Crystal record: MnPtPdNi5 (Pmmm)

The starting structure is that of MnNi3 (Pm-3m), with 1/2 of the Mn replaced by Pt and 1/6 of the Ni replaced by Pd in one ordered arrangement.

How was it computed?
The geometry is from PBEsol (VASP, 500 eV cutoff) under symmetry constraints. Single-point runs followed with r2SCAN (VASP). Values from the machine-learned potential SevenNet-0 follow a separate relaxation.

Computing times, on virtual CPUs of a shared server
Method | k-points | One run
PBEsol (VASP) | 10×7×7 | 2.9 min on 8 CPUs
r2SCAN (VASP) | 10×7×7 | 5.2 min on 12 CPUs
SevenNet-0 | n/a | under 1 s on 1 CPU
One run is the wall time to compute the 8-atom cell from scratch, at fixed geometry with those k-points, plus any analysis of its bands, orbitals and charges, which differs between methods.

The formation energy's elemental references include antiferromagnetic fcc Mn. The spins were started parallel, and another order may lie lower.

What does the calculation predict?
Property | Method and value
Formation energy (eV/atom) | PBEsol gives −0.039, SevenNet-0 gives −0.025
Spin moment per atom (μB) | PBEsol gives 0.83, r2SCAN gives 1.02
Volume per atom (Å³) | PBEsol gives 11.85, SevenNet-0 gives 12.32
Bulk modulus (GPa) | SevenNet-0 gives 173

It has no band gap in PBEsol, and the states at the Fermi level are mainly Ni d.

What is known of its stability?
At 0 K, SevenNet-0 finds no imaginary vibration in a supercell of 64 atoms.

Where are the atoms?
The crystal is orthorhombic (Pmmm). Its primitive cell in JSON:
{"lattice_angstrom": [[3.5379, 0.0, 0.0], [0.0, 5.1948, 0.0], [0.0, 0.0, 5.1589]], "species": ["Mn", "Ni", "Ni", "Ni", "Ni", "Ni", "Pd", "Pt"], "fractional": [[0.0, 0.5, 0.5], [0.5, 0.2445, 0.7364], [0.5, 0.2445, 0.2636], [0.0, 0.0, 0.5], [0.5, 0.7555, 0.2636], [0.5, 0.7555, 0.7364], [0.0, 0.5, 0.0], [0.0, 0.0, 0.0]]}